Crystal record: WSn2O6 (P42/mnm)

This crystal was modelled from MoSn2O6 (P42/mnm) by replacing Mo by W.

Method
Structure relaxed by r2SCAN in the program VASP. Also run on that structure: HLE17 (VASP). Relaxed separately: PBEsol (VASP) and the machine-learned potential PET-OMat-S.

Computing times, on virtual CPUs of a shared Intel Xeon server
Method | k-points | One run
r2SCAN (VASP) | 6×6×3 | 4.1 min on 4 CPUs
PBEsol (VASP) | 6×6×3 | 3 min on 2 CPUs
LAK (VASP) | 6×6×3 | 7.7 min on 1 CPU
HLE17 (VASP) | 6×6×3 | 11 min on 2 CPUs
HSE06 (VASP) | 4×4×2 | 29 min on 16 CPUs
PET-OMat-S | n/a | under 1 s on 1 CPU
One run is the wall time to compute the 18-atom cell from scratch, at fixed geometry with those k-points, plus any analysis of its bands, orbitals and charges, which differs between methods.

Optical values are for the mean permittivity over polarisations, from direct transitions, broadened by 0.1 eV or more, and lack excitons, local fields and phonons. They have a k-mesh of their own (10×10×4), which can leave them a few per cent off. Free electrons have Gaussian fillings of 0.2 eV here, and an assumed damping of 0.1 eV. In tests on known metals, the reflectance of orange or red light was typically 5 points off, but up to 30 in coloured ones such as copper and gold. In tests on known crystals, the index and extinction at 193 nm were typically 0.1 off, and at times 0.6. HLE17 is the meta-GGA TPSS with its exchange raised by a quarter and its correlation halved, for band gaps.

Structure
data_WSn2O6
_symmetry_space_group_name_H-M 'P42/mnm'
_symmetry_Int_Tables_number 136
_cell_length_a 4.717
_cell_length_b 4.717
_cell_length_c 9.85
_cell_angle_alpha 90
_cell_angle_beta 90
_cell_angle_gamma 90
loop_
_atom_site_label
_atom_site_fract_x
_atom_site_fract_y
_atom_site_fract_z
O1 0.294 0.294 0
O2 0.3128 0.3128 0.3401
W1 0 0 0
Sn1 0 0 0.3337

Stability
At 0 K, PET-OMat-S finds no imaginary vibration in a supercell of 72 atoms.

Properties
Formation energy (eV/atom): r2SCAN gives −1.865, PBEsol gives −1.790
Volume per atom (Å³): r2SCAN gives 12.18, PBEsol gives 12.43, PET-OMat-S gives 12.53
Reflectance at 589 nm (%): r2SCAN gives 19.9, PBEsol gives 25.6, HLE17 gives 22.5
Refractive index at 589 nm: r2SCAN gives 1.66, PBEsol gives 1.01, HLE17 gives 1.31
Extinction coefficient at 193 nm: r2SCAN gives 0.89, PBEsol gives 1.02, HLE17 gives 0.98
Bulk modulus (GPa): PET-OMat-S gives 186

It has no band gap in r2SCAN. With 8×8×4 k-points in place of 6×6×3, r2SCAN gives a reflectance at 589 nm of 21.9%. In GPAW, PBEsol gives a reflectance at 589 nm of 23.3% (while in VASP it gives 25.6%).